Relaxed structures: Cd4HgSSe4

In Cd4HgSSe4, a fraction x of the Cd atoms was replaced by Mg. Every composition used one cell of 20 atoms with 8 of these sites, and the atoms and the lattice relaxed.

Cd4HgSSe4 (Cm), relaxed in PBEsol (VASP):
{"group": "Cm", "cell": {"a": 7.403, "b": 4.284, "c": 17.629, "beta": 98.01}, "sites": [["Cd", "2a", 0.0022, 0, 0.0064], ["Cd", "2a", 0.1015, 0.5, 0.8036], ["Cd", "2a", 0.1999, 0, 0.6011], ["Cd", "2a", 0.3967, 0, 0.1928], ["Hg", "2a", 0.2994, 0.5, 0.3961], ["S", "2a", 0.3495, 0, 0.0479], ["Se", "2a", 0.0506, 0.5, 0.6525], ["Se", "2a", 0.1506, 0, 0.4501], ["Se", "2a", 0.2476, 0.5, 0.2444], ["Se", "2a", 0.4521, 0.5, 0.855]]}

Mg4HgSSe4 (Cm), relaxed in PBEsol (VASP):
{"group": "Cm", "cell": {"a": 7.261, "b": 4.198, "c": 17.209, "beta": 98.05}, "sites": [["Hg", "2a", 0.2017, 0, 0.6062], ["Mg", "2a", 0.1034, 0.5, 0.8095], ["Mg", "2a", 0.2987, 0.5, 0.3953], ["Mg", "2a", 0.3981, 0, 0.1946], ["Mg", "2a", 0.4981, 0.5, 0.9935], ["S", "2a", 0.1513, 0.5, 0.9533], ["Se", "2a", 0.0479, 0, 0.1444], ["Se", "2a", 0.2538, 0, 0.7612], ["Se", "2a", 0.3484, 0.5, 0.5463], ["Se", "2a", 0.4487, 0, 0.3456]]}
